Relaxed structures: MgHgTe2

In MgHgTe2, one Te atom in 20 was replaced by Cl or As. All runs used one cell of 40 atoms, in which the atoms and the lattice relaxed.

Cl substituting for Te in MgHgTe2 (I-42d), 1 in 20, relaxed in r2SCAN (our DFT code):
40
Lattice="3.2449 9.8305 6.5559 -9.7751 3.2709 6.5848 -3.2808 -9.817 6.5535" pbc="T T T"
Hg -3.31 0.083 3.253
Mg 0.139 3.29 3.423
Te -1.695 -1.729 4.852
Te -4.931 1.702 4.945
Te -1.636 4.872 4.882
Mg -3.272 3.312 6.508
Hg -0.07 6.579 6.548
Mg -3.303 -9.778 6.559
Mg -3.29 -3.286 6.565
Hg -6.54 -0.037 6.57
Hg -0.42 -0.363 6.916
Te -1.703 -4.891 8.228
Te -4.828 -1.618 8.209
Te -8.249 1.61 8.198
Te -1.744 1.703 8.233
Te -4.809 4.978 8.17
Te -1.708 8.212 8.21
Te -4.745 -8.146 8.316
Hg -6.145 2.921 9.51
Hg -6.564 -3.287 9.744
Hg 0.04 3.33 9.832
Mg -9.778 -0.052 9.855
Mg -3.284 0.016 9.885
Mg -3.245 6.565 9.87
Te -11.431 -4.967 11.499
Te -8.16 -1.627 11.466
Te -1.655 -1.566 11.495
Te -1.639 4.962 11.484
Cl -8.149 5.364 11.506
Te -4.909 8.112 11.489
Te -4.843 1.587 11.594
Mg -6.652 6.547 13.007
Hg -9.865 -3.227 13.111
Mg -6.573 -0.029 13.09
Hg -3.177 3.328 13.238
Te -5.047 4.939 14.681
Te -8.111 8.201 14.72
Te -8.072 1.631 14.787
Hg -9.793 0.022 16.444
Mg -6.541 3.33 16.41

Cl substituting for Te in MgHgTe2 (I-42d), 1 in 20, relaxed in PBEsol (our DFT code):
40
Lattice="3.2156 9.7517 6.5145 -9.6949 3.2476 6.543 -3.2468 -9.7465 6.5223" pbc="T T T"
Hg -3.268 0.08 3.238
Mg 0.139 3.255 3.407
Te -1.675 -1.698 4.82
Te -4.892 1.661 4.913
Te -1.625 4.851 4.851
Mg -3.257 -3.257 6.53
Hg -6.492 -0.032 6.538
Mg -3.253 3.285 6.463
Hg -0.068 6.526 6.51
Hg -0.412 -0.357 6.88
Te -8.168 1.607 8.149
Te -4.782 4.945 8.123
Te -1.675 -4.857 8.186
Te -4.806 -1.605 8.162
Te -1.721 1.696 8.188
Te -1.675 8.156 8.156
Te -4.73 -8.073 8.264
Hg -6.078 2.893 9.454
Hg -6.497 -3.265 9.697
Mg -9.688 -0.058 9.8
Mg -3.253 0.009 9.831
Hg 0.045 3.29 9.769
Mg -3.208 6.521 9.814
Te -11.333 -4.916 11.433
Te -8.093 -1.648 11.404
Te -1.636 -1.584 11.428
Te -1.614 4.903 11.409
Cl -8.085 5.275 11.431
Te -4.873 8.064 11.422
Te -4.802 1.588 11.534
Mg -6.606 6.484 12.922
Mg -6.524 -0.038 13.015
Mg -0.064 0.049 13.04
Hg -9.782 -3.214 13.051
Hg -3.156 3.309 13.145
Te -4.983 4.906 14.593
Te -8.061 8.136 14.628
Te -8.016 1.61 14.711
Hg -9.705 0.01 16.347
Mg -6.472 3.302 16.316

Cl substituting for Te in MgHgTe2 (I-42d), 1 in 20, relaxed in HSE06 (VASP):
40
Lattice="3.2358 9.8289 6.5463 -9.7694 3.2717 6.5841 -3.2797 -9.8173 6.5507" pbc="T T T"
Hg -3.296 0.084 3.251
Mg 0.121 3.314 3.404
Te -1.698 -1.726 4.852
Te -4.923 1.698 4.935
Te -1.642 4.885 4.883
Mg -3.266 3.306 6.498
Hg -0.067 6.579 6.548
Mg -3.302 -9.776 6.559
Mg -3.296 -3.288 6.559
Hg -6.525 -0.032 6.558
Hg -0.428 -0.377 6.921
Te -1.698 -4.888 8.211
Te -4.838 -1.626 8.204
Te -8.237 1.607 8.189
Te -1.75 1.689 8.228
Te -4.805 4.965 8.163
Te -1.705 8.214 8.202
Te -4.757 -8.136 8.3
Hg -6.131 2.904 9.491
Hg -6.57 -3.282 9.751
Hg 0.024 3.316 9.823
Mg -9.771 -0.045 9.856
Mg -3.285 -0.003 9.88
Mg -3.244 6.564 9.857
Te -11.425 -4.965 11.496
Te -8.165 -1.629 11.466
Te -1.654 -1.578 11.488
Te -1.647 4.953 11.469
Cl -8.153 5.421 11.499
Te -4.903 8.113 11.481
Te -4.848 1.576 11.578
Mg -6.649 6.57 13.012
Hg -9.855 -3.24 13.111
Mg -6.578 -0.032 13.087
Hg -3.201 3.33 13.209
Te -5.048 4.941 14.671
Te -8.122 8.203 14.727
Te -8.079 1.622 14.786
Hg -9.791 0.008 16.442
Mg -6.545 3.331 16.396

As substituting for Te in MgHgTe2 (I-42d), 1 in 20, relaxed in r2SCAN (our DFT code):
40
Lattice="3.2242 9.7203 6.5097 -9.7312 3.2381 6.5417 -3.2552 -9.7228 6.5288" pbc="T T T"
Hg -3.21 -0.055 3.295
Mg 0.037 3.178 3.303
Te -1.567 -1.641 4.948
Te -4.865 1.643 4.889
Te -1.644 4.784 4.884
Mg -3.227 -3.244 6.52
Hg -0.02 6.446 6.517
Hg -6.507 0.024 6.554
Mg -9.707 3.215 6.554
Mg -3.256 3.215 6.557
Te -1.683 -4.901 8.149
Te -1.657 1.551 8.113
Te -1.677 8.088 8.149
Te -4.832 -8.127 8.169
Te -4.835 -1.644 8.157
Te -8.118 1.643 8.225
Te -4.851 4.797 8.207
Hg -6.517 -3.253 9.787
Mg -9.75 0.01 9.796
Mg -3.264 0.004 9.782
Hg -0.076 3.206 9.759
Mg -3.275 6.47 9.777
Hg -6.726 3.474 10.032
Te -11.363 -4.915 11.434
Te -8.126 -1.59 11.429
Te -1.651 -1.595 11.419
Te -4.928 1.596 11.366
Te -1.649 4.893 11.421
As -8.13 5.077 11.424
Te -4.891 8.057 11.424
Hg -9.488 3.464 12.85
Hg -3.29 3.192 13.028
Mg -6.558 6.425 12.994
Hg -9.699 -3.289 13.087
Mg -6.498 0.017 13.052
Te -8.127 1.632 14.641
Te -4.948 4.833 14.659
Te -8.089 8.064 14.69
Hg -9.759 -0.005 16.29
Mg -6.537 3.21 16.299

As substituting for Te in MgHgTe2 (I-42d), 1 in 20, relaxed in PBEsol (our DFT code):
40
Lattice="3.2024 9.6515 6.4646 -9.6626 3.2146 6.4958 -3.2325 -9.6544 6.4838" pbc="T T T"
Hg -3.19 -0.051 3.267
Mg 0.038 3.147 3.279
Te -1.63 4.766 4.846
Te -1.556 -1.607 4.916
Te -4.826 1.617 4.855
Mg -3.205 -3.221 6.471
Hg -6.454 0.023 6.507
Mg -9.638 3.19 6.508
Mg -3.229 3.195 6.513
Hg -0.019 6.396 6.472
Te -4.818 -8.071 8.107
Te -1.658 -4.867 8.093
Te -4.816 -1.632 8.101
Te -1.624 1.539 8.058
Te -4.838 4.763 8.148
Te -1.647 8.028 8.091
Te -8.039 1.632 8.169
Hg -6.471 -3.227 9.723
Mg -9.684 0.015 9.726
Mg -3.239 0.004 9.717
Hg -0.069 3.189 9.695
Mg -3.257 6.426 9.708
Hg -6.668 3.438 9.943
Te -1.639 -1.604 11.34
Te -4.895 1.604 11.284
Te -1.64 4.842 11.34
As -8.073 5.015 11.346
Te -4.855 8.018 11.349
Te -11.283 -4.863 11.354
Te -8.069 -1.59 11.35
Hg -9.439 3.428 12.779
Hg -3.268 3.173 12.939
Mg -6.511 6.373 12.902
Hg -9.635 -3.258 12.992
Mg -6.448 0.02 12.963
Te -8.088 1.619 14.54
Te -4.894 4.8 14.562
Te -8.045 8.004 14.587
Hg -9.691 -0.009 16.18
Mg -6.491 3.185 16.186

As substituting for Te in MgHgTe2 (I-42d), 1 in 20, relaxed in HSE06 (VASP):
40
Lattice="3.2191 9.7069 6.4959 -9.7206 3.2346 6.5287 -3.2508 -9.71 6.5162" pbc="T T T"
Hg -3.212 -0.042 3.282
Mg 0.05 3.168 3.313
Te -1.578 -1.643 4.928
Te -4.86 1.642 4.883
Te -1.641 4.783 4.874
Mg -3.228 -3.241 6.51
Hg -6.498 0.021 6.539
Mg -9.7 3.215 6.542
Mg -3.253 3.216 6.544
Hg -0.022 6.444 6.502
Te -1.682 -4.891 8.138
Te -4.832 -1.638 8.142
Te -1.654 1.558 8.1
Te -1.674 8.078 8.133
Te -4.824 -8.11 8.157
Te -8.11 1.637 8.203
Te -4.851 4.8 8.185
Hg -0.064 3.209 9.739
Hg -6.507 -3.248 9.767
Mg -9.738 0.009 9.775
Mg -3.258 0.007 9.763
Mg -3.273 6.463 9.76
Hg -6.694 3.451 9.993
Te -11.35 -4.906 11.412
Te -8.116 -1.59 11.405
Te -1.648 -1.594 11.394
Te -4.914 1.594 11.353
Te -1.647 4.882 11.396
As -8.121 5.029 11.401
Te -4.89 8.048 11.402
Hg -9.51 3.439 12.835
Mg -6.492 0.017 13.026
Hg -3.283 3.197 13.01
Mg -6.563 6.408 12.954
Hg -9.699 -3.272 13.059
Te -8.116 1.629 14.615
Te -4.944 4.833 14.629
Te -8.082 8.056 14.652
Hg -9.746 -0.003 16.258
Mg -6.528 3.209 16.266
